Computed properties of Rb2TeBr5Cl (I4)

Rb2TeBr5Cl was modelled from Rb2TeBr6 (I4/m) by replacing 16.7% of the Br by Cl in an ordered pattern.

How was it computed?
Structure relaxed by r2SCAN in our DFT code. Also run on that structure: the hybrid HSE06 (VASP). Relaxed separately: PBEsol (our DFT code).

Computing times, on virtual CPUs of a shared AMD EPYC server
Method | k-points | One run
r2SCAN (our DFT code) | 5×5×5 | 74 s on 1 CPU
PBEsol (our DFT code) | 5×5×5 | 55 s on 1 CPU
r2SCAN+D3(BJ)-ATM (our DFT code) | 5×5×5 | 43 s on 1 CPU
HSE06 (VASP) | 3×3×3 | not given
DD-RSH-CAM+SOC (our DFT code) | 3×3×3 | 3.9 min on 4 CPUs
One run is the wall time to compute the 9-atom cell from scratch, at fixed geometry with those k-points, plus any analysis of its bands, orbitals and charges, which differs between methods. One run of DD-RSH-CAM+SOC (our DFT code) leaves out the run for its permittivity.

Spin-orbit coupling is left out of the properties listed below, though the crystal holds Te. The formation energy's elemental references include the Br2 molecule.

What does the calculation predict?
Property | r2SCAN | HSE06 | PBEsol
Band gap (eV) | 2.26 | 2.68 | 1.98
Formation energy (eV/atom) | −1.338 | n/a | −1.224
Volume per atom (Å³) | 35.02 | n/a | 33.67
Harmonic-mean electron mass (m_e) | 0.488 | n/a | 0.457
Harmonic-mean hole mass (m_e) | n/a | n/a | 1.35

In r2SCAN the gap is indirect; the valence edge is mainly Br p; the conduction edge is mainly Te p and Br p. The hybrid DD-RSH-CAM+SOC in our DFT code disagrees on the band gap, giving 3.49 eV. The machine-learned potential SevenNet-l3i5 disagrees on the volume per atom, giving 37.57 Å³.

What is known of its stability?
At 0 K, r2SCAN finds a vibration that is very soft or unstable. Its r2SCAN energy of mixing from Rb2TeBr6 and Rb2TeCl6 in the I4/m structure is +4 meV/atom.

Where are the atoms?
data_Rb2TeBr5Cl
_symmetry_space_group_name_H-M 'I4'
_symmetry_Int_Tables_number 79
_cell_length_a 7.619
_cell_length_b 7.619
_cell_length_c 10.857
_cell_angle_alpha 90
_cell_angle_beta 90
_cell_angle_gamma 90
loop_
_atom_site_label
_atom_site_fract_x
_atom_site_fract_y
_atom_site_fract_z
Cl1 0 0 0.238
Br1 0 0 0.7524
Br2 0.2274 0.2746 0.0013
Rb1 0 0.5 0.2512
Te1 0 0 0.002